Relaxed structures: MgZnO2

In MgZnO2, one Mg atom in 9 (site 1 of 2) was replaced by Al, Mn or Y. All runs used one cell of 36 atoms, in which the atoms and the lattice relaxed.

MgZnO2 (Cm), relaxed in r2SCAN (VASP):
{"group": "Cm", "cell": {"a": 5.633, "b": 9.757, "c": 5.161, "beta": 90.0}, "sites": [["Mg", "2a", 0.0014, 0, 0.5007], ["Mg", "4b", 0.3322, 0.3331, 0.9978], ["O", "2a", 0.3321, 0, 0.3827], ["O", "2a", 0.4962, 0.5, 0.8823], ["O", "4b", 0.0003, 0.3322, 0.8839], ["O", "4b", 0.3356, 0.3348, 0.3803], ["Zn", "2a", 0.3324, 0, 0.996], ["Zn", "4b", 0.0009, 0.3332, 0.4981]]}

MgZnO2 (Cm), relaxed in PBEsol (VASP):
{"group": "Cm", "cell": {"a": 5.639, "b": 9.764, "c": 5.168, "beta": 90.0}, "sites": [["Mg", "2a", 0.1692, 0.5, 0.4992], ["Mg", "4b", 0.4981, 0.1671, 0.0022], ["O", "2a", 0.0006, 0, 0.6186], ["O", "2a", 0.1633, 0.5, 0.1168], ["O", "4b", 0.0022, 0.3342, 0.6187], ["O", "4b", 0.1659, 0.1673, 0.117], ["Zn", "2a", 0.4986, 0.5, 0.0047], ["Zn", "4b", 0.168, 0.1666, 0.5014]]}

Al substituting for Mg (site 1 of 2) in MgZnO2 (Cm), 1 in 9, relaxed in r2SCAN (VASP):
36
Lattice="0.0003 5.6268 5.1791 4.8731 -2.8131 5.1791 4.8706 2.8121 -5.1773" pbc="T T T"
O 6.509 1.873 -3.211
O 3.252 2.055 -3.167
O 4.721 4.601 -3.142
O 3.217 3.733 -0.786
O 1.629 0.932 -0.599
O 8.099 0.925 -0.627
O 4.873 0.961 -0.592
O 6.5 3.731 -0.596
O 4.857 6.577 -0.596
Mg 3.242 1.869 -0.024
Mg 6.505 1.866 -0.004
Zn 4.88 4.693 -0.022
O 3.25 1.914 1.947
O 1.658 4.671 1.947
O 4.873 -0.938 1.982
O 6.655 1.789 2.012
O 4.852 4.677 1.968
O 8.125 4.701 1.968
Zn 1.631 0.936 2.585
Zn 4.864 0.935 2.587
Al 8.121 0.938 2.6
Mg 3.255 3.755 2.628
Zn 6.507 3.767 2.598
Zn 4.892 6.565 2.598
O 4.871 0.945 4.58
O 3.226 3.738 4.583
O 6.518 3.74 4.587
Zn 4.856 -0.947 5.149
Mg 3.244 1.869 5.177
Mg 6.488 1.874 5.155
Mg 1.616 4.688 5.177
Zn 4.868 4.686 5.166
Mg 8.117 4.701 5.175
Zn 4.875 0.944 7.764
Zn 6.491 3.745 7.766
Mg 3.256 3.755 7.761

Al substituting for Mg (site 1 of 2) in MgZnO2 (Cm), 1 in 9, relaxed in PBEsol (VASP):
36
Lattice="0.0009 5.6294 5.1906 4.8756 -2.8139 5.1906 4.8714 2.8125 -5.1874" pbc="T T T"
O 6.507 1.877 -3.215
O 3.253 2.047 -3.167
O 4.734 4.61 -3.152
O 3.225 3.738 -0.78
O 1.621 0.937 -0.604
O 8.104 0.926 -0.623
O 4.873 0.952 -0.601
O 6.496 3.733 -0.601
O 4.856 6.574 -0.601
Mg 3.243 1.866 -0.023
Mg 6.502 1.865 0.001
Zn 4.884 4.696 -0.025
O 4.882 -0.934 1.976
O 6.65 1.795 2.024
O 3.253 1.908 1.956
O 1.654 4.678 1.956
O 4.863 4.684 1.963
O 8.13 4.698 1.976
Zn 1.634 0.936 2.597
Zn 4.866 0.931 2.599
Al 8.129 0.94 2.608
Mg 3.261 3.759 2.634
Zn 6.511 3.771 2.606
Zn 4.896 6.567 2.606
O 4.872 0.936 4.586
O 3.229 3.741 4.596
O 6.512 3.744 4.589
Zn 4.856 -0.949 5.164
Mg 3.245 1.866 5.188
Mg 6.488 1.875 5.167
Mg 1.613 4.692 5.188
Zn 4.868 4.687 5.174
Mg 8.117 4.699 5.191
Zn 4.878 0.948 7.788
Zn 6.49 3.749 7.79
Mg 3.262 3.759 7.78

Mn substituting for Mg (site 1 of 2) in MgZnO2 (Cm), 1 in 9, spin-polarized, relaxed in r2SCAN (VASP):
36
Lattice="-0.0006 5.6436 5.1777 4.8872 -2.8223 5.1777 4.8887 2.8225 -5.179" pbc="T T T"
O 3.264 1.837 -3.236
O 6.536 1.875 -3.217
O 4.936 4.731 -3.228
O 1.64 0.93 -0.604
O 8.128 0.93 -0.624
O 4.881 0.95 -0.604
O 6.523 3.756 -0.607
O 4.885 6.593 -0.607
O 3.239 3.751 -0.525
Mg 3.254 1.863 0.009
Mg 6.509 1.881 -0.026
Zn 4.895 4.707 -0.007
O 6.481 1.908 1.942
O 4.882 -0.944 1.977
O 3.263 1.894 1.981
O 1.642 4.7 1.981
O 4.885 4.702 1.988
O 8.15 4.723 1.961
Zn 1.643 0.936 2.582
Zn 4.884 0.939 2.584
Mn 8.153 0.945 2.606
Mg 3.266 3.767 2.586
Zn 6.522 3.777 2.583
Zn 4.903 6.582 2.583
O 4.883 0.954 4.574
O 3.241 3.752 4.565
O 6.521 3.752 4.573
Zn 4.883 -0.943 5.138
Mg 3.252 1.877 5.16
Mg 6.499 1.886 5.187
Mg 1.622 4.7 5.16
Zn 4.882 4.7 5.153
Mg 8.141 4.696 5.151
Zn 4.89 0.954 7.76
Mg 3.265 3.766 7.759
Zn 6.513 3.76 7.762

Mn substituting for Mg (site 1 of 2) in MgZnO2 (Cm), 1 in 9, spin-polarized, relaxed in PBEsol (VASP):
36
Lattice="-0.0003 5.6439 5.182 4.8876 -2.8222 5.182 4.8897 2.8231 -5.1835" pbc="T T T"
O 3.266 1.851 -3.223
O 6.533 1.88 -3.217
O 4.926 4.725 -3.23
O 1.631 0.934 -0.609
O 4.883 0.944 -0.608
O 8.133 0.933 -0.627
O 6.517 3.756 -0.611
O 4.882 6.588 -0.611
O 3.246 3.755 -0.538
Mg 3.254 1.862 0.002
Mg 6.511 1.879 -0.02
Zn 4.897 4.709 -0.01
O 4.891 -0.939 1.968
O 3.263 1.889 1.983
O 6.494 1.902 1.959
O 1.638 4.703 1.983
O 4.896 4.708 1.983
O 8.153 4.718 1.965
Zn 1.638 0.937 2.587
Zn 4.888 0.937 2.588
Mn 8.158 0.947 2.614
Mg 3.27 3.77 2.587
Zn 6.528 3.777 2.589
Zn 4.905 6.587 2.589
O 4.882 0.945 4.573
O 3.243 3.754 4.571
O 6.518 3.757 4.574
Zn 4.88 -0.945 5.144
Mg 3.251 1.873 5.163
Mg 6.497 1.887 5.184
Mg 1.618 4.701 5.163
Zn 4.881 4.699 5.152
Mg 8.141 4.699 5.162
Zn 4.888 0.95 7.769
Mg 3.27 3.769 7.763
Zn 6.514 3.764 7.77

Y substituting for Mg (site 1 of 2) in MgZnO2 (Cm), 1 in 9, relaxed in r2SCAN (VASP):
36
Lattice="0.0002 5.7005 5.209 4.9369 -2.8501 5.209 4.9444 2.8546 -5.2135" pbc="T T T"
O 6.612 1.894 -3.188
O 1.678 0.924 -0.606
O 4.9 0.955 -0.624
O 3.257 3.78 -0.564
O 6.598 3.82 -0.614
O 4.962 6.654 -0.614
O 8.208 0.939 -0.516
Mg 6.517 1.929 -0.108
Mg 3.284 1.867 0.039
Zn 4.964 4.766 0.011
O 0.158 1.992 1.915
O 6.474 1.972 1.884
O 3.3 7.471 1.884
O 4.932 -0.953 2.028
O 3.306 1.942 1.996
O 1.69 4.742 1.996
O 4.908 4.734 1.989
O 8.237 4.779 2.021
Y 8.261 0.969 2.484
Zn 1.724 0.954 2.608
Zn 4.893 0.957 2.606
Mg 3.3 3.805 2.644
Zn 6.555 3.854 2.594
Zn 4.969 6.6 2.594
O 4.931 0.991 4.603
O 3.27 3.788 4.624
O 6.568 3.766 4.585
Zn 4.99 -0.919 5.098
Mg 8.22 4.68 5.101
Mg 3.285 1.907 5.229
Mg 6.55 1.911 5.248
Mg 1.648 4.742 5.229
Zn 4.926 4.744 5.208
Zn 4.98 1.016 7.817
Zn 6.567 3.759 7.815
Mg 3.305 3.808 7.861

Y substituting for Mg (site 1 of 2) in MgZnO2 (Cm), 1 in 9, relaxed in PBEsol (VASP):
36
Lattice="0.001 5.6996 5.2139 4.9365 -2.849 5.2139 4.9442 2.8545 -5.218" pbc="T T T"
O 6.607 1.899 -3.187
O 1.668 0.927 -0.614
O 4.898 0.945 -0.628
O 3.262 3.783 -0.571
O 6.589 3.821 -0.619
O 4.958 6.646 -0.619
O 8.211 0.941 -0.514
Mg 6.515 1.926 -0.104
Mg 3.28 1.863 0.036
Zn 4.963 4.765 0.008
O 0.161 1.993 1.914
O 6.484 1.97 1.898
O 3.303 7.48 1.898
O 4.939 -0.948 2.021
O 3.31 1.938 2
O 1.688 4.747 2
O 4.917 4.739 1.984
O 8.24 4.772 2.027
Y 8.271 0.976 2.493
Zn 1.725 0.956 2.612
Zn 4.899 0.954 2.607
Mg 3.305 3.808 2.649
Zn 6.557 3.855 2.599
Zn 4.972 6.601 2.599
O 4.928 0.981 4.6
O 3.272 3.789 4.635
O 6.559 3.77 4.586
Zn 4.982 -0.923 5.102
Mg 8.217 4.68 5.109
Mg 3.283 1.9 5.235
Mg 6.545 1.91 5.25
Mg 1.642 4.742 5.235
Zn 4.922 4.742 5.214
Zn 4.982 1.017 7.825
Zn 6.567 3.766 7.821
Mg 3.309 3.81 7.869
